Relaxed structures: Ba2La2ZnW2O12

One point defect at a time was put into Ba2La2ZnW2O12: La vacancy; La interstitial; W interstitial. The perfect cell has 38 atoms. Its lattice was held, and the atoms relaxed.

Ba2La2ZnW2O12 (R-3), relaxed in r2SCAN:
{"group": "R-3", "cell": {"a": 5.697, "c": 27.467}, "sites": [["Ba", "6c", 0, 0, 0.1338], ["La", "6c", 0, 0, 0.293], ["O", "18f", 0.0084, 0.5422, 0.1174], ["O", "18f", 0.0282, 0.5805, 0.295], ["W", "6c", 0, 0, 0.4184], ["Zn", "3a", 0, 0, 0]]}

A neutral La vacancy in Ba2La2ZnW2O12 (R-3), 38-atom cell, spin-polarized, relaxed in r2SCAN:
37
Lattice="5.6971 0 0 -2.8485 -4.9338 0 -2.8485 1.6446 -18.3113" pbc="T T T"
O -0.157 -1.501 -17.275
O 1.378 0.614 -17.275
O -1.221 0.886 -17.275
W 0 0 -15.833
O -2.824 -3.342 -15.018
O -1.391 -0.775 -15.018
O 1.367 -0.817 -15.018
Ba 0 -3.289 -14.672
Ba -2.849 -1.645 -12.787
O -0.196 -1.604 -12.399
O 1.487 0.632 -12.399
O -1.291 0.972 -12.399
W 0 0 -11.501
La 0 -3.289 -10.263
O -2.478 -3.424 -10.225
O 1.122 -1.076 -10.225
O -1.493 -0.434 -10.225
Zn 2.849 -1.645 -9.146
O 1.491 -2.869 -8.116
O -1.11 -2.208 -8.116
O 2.467 0.143 -8.116
La 0 0 -8.047
W 0 -3.289 -6.821
O 1.278 -4.283 -5.941
O -1.5 -3.899 -5.941
O 0.222 -1.685 -5.941
Ba 2.849 -1.645 -5.445
Ba 0 0 -3.65
O 1.485 -2.679 -3.209
O -1.271 -2.308 -3.209
O 2.634 0.054 -3.209
W 0 -3.289 -2.246
La 2.849 -1.645 -1.182
O 1.185 -4.408 -1.12
O -1.561 -3.756 -1.12
O 0.376 -1.703 -1.12
Zn 0 0 -0.059

A neutral La vacancy in Ba2La2ZnW2O12 (R-3), 38-atom cell, spin-polarized, relaxed in PBEsol:
37
Lattice="5.6695 0 0 -2.8348 -4.91 0 -2.8348 1.6366 -18.122" pbc="T T T"
Zn 0 -3.273 -18.091
O -0.108 -1.469 -17.134
O 1.326 0.641 -17.134
O -1.218 0.828 -17.134
W 0 0 -15.696
O -2.771 -3.329 -14.831
O 1.337 -0.846 -14.831
O -1.401 -0.735 -14.831
Ba 0 -3.273 -14.581
Ba -2.835 -1.637 -12.726
O -0.212 -1.611 -12.26
O 1.501 0.622 -12.26
O -1.289 0.989 -12.26
W 0 0 -11.39
La 0 -3.273 -10.165
O -2.451 -3.416 -10.086
O 1.102 -1.079 -10.086
O -1.486 -0.415 -10.086
Zn 2.835 -1.637 -9.057
O 1.486 -2.863 -8.039
O -1.099 -2.192 -8.039
La 0 0 -7.957
O 2.447 0.144 -8.039
W 0 -3.273 -6.732
O 1.279 -4.276 -5.867
O -1.508 -3.879 -5.867
O 0.229 -1.664 -5.867
Ba 2.835 -1.637 -5.363
Ba 0 0 -3.561
O 1.471 -2.63 -3.211
O -1.293 -2.322 -3.211
O 2.657 0.041 -3.211
W 0 -3.273 -2.231
O 1.229 -4.358 -1.147
O -1.554 -3.795 -1.147
O 0.325 -1.666 -1.147
La 2.835 -1.637 -1.085

A neutral La interstitial in Ba2La2ZnW2O12 (R-3), 38-atom cell, spin-polarized, relaxed in r2SCAN:
{"group": "R-3", "cell": {"a": 5.697, "c": 54.934}, "sites": [["Ba", "6c", 0, 0, 0.1946], ["Ba", "6c", 0, 0, 0.3169], ["La", "3b", 0, 0, 0.5], ["La", "6c", 0, 0, 0.1002], ["La", "6c", 0, 0, 0.3918], ["O", "18f", 0.0036, 0.4553, 0.8024], ["O", "18f", 0.0059, 0.5429, 0.6886], ["O", "18f", 0.0099, 0.573, 0.0975], ["O", "18f", 0.0285, 0.5835, 0.6064], ["W", "6c", 0, 0, 0.0376], ["W", "6c", 0, 0, 0.4501], ["Zn", "6c", 0, 0, 0.2559]]}

A neutral La interstitial in Ba2La2ZnW2O12 (R-3), 38-atom cell, spin-polarized, relaxed in PBEsol:
{"group": "R-3", "cell": {"a": 5.67, "c": 54.366}, "sites": [["Ba", "6c", 0, 0, 0.1832], ["Ba", "6c", 0, 0, 0.3051], ["La", "3a", 0, 0, 0], ["La", "6c", 0, 0, 0.1084], ["La", "6c", 0, 0, 0.3999], ["O", "18f", 0.0034, 0.4589, 0.1883], ["O", "18f", 0.0043, 0.5507, 0.3024], ["O", "18f", 0.0094, 0.4339, 0.5972], ["O", "18f", 0.0293, 0.4426, 0.1064], ["W", "6c", 0, 0, 0.0502], ["W", "6c", 0, 0, 0.4626], ["Zn", "6c", 0, 0, 0.2438]]}

A neutral W interstitial in Ba2La2ZnW2O12 (R-3), 38-atom cell, spin-polarized, relaxed in r2SCAN:
{"group": "R-3", "cell": {"a": 5.697, "c": 54.934}, "sites": [["Ba", "6c", 0, 0, 0.1856], ["Ba", "6c", 0, 0, 0.3173], ["La", "6c", 0, 0, 0.1051], ["La", "6c", 0, 0, 0.395], ["O", "18f", 0.0017, 0.5326, 0.1911], ["O", "18f", 0.0081, 0.5445, 0.6909], ["O", "18f", 0.0094, 0.5752, 0.1019], ["O", "18f", 0.0289, 0.5844, 0.6031], ["W", "3b", 0, 0, 0.5], ["W", "6c", 0, 0, 0.0406], ["W", "6c", 0, 0, 0.4538], ["Zn", "6c", 0, 0, 0.2522]]}
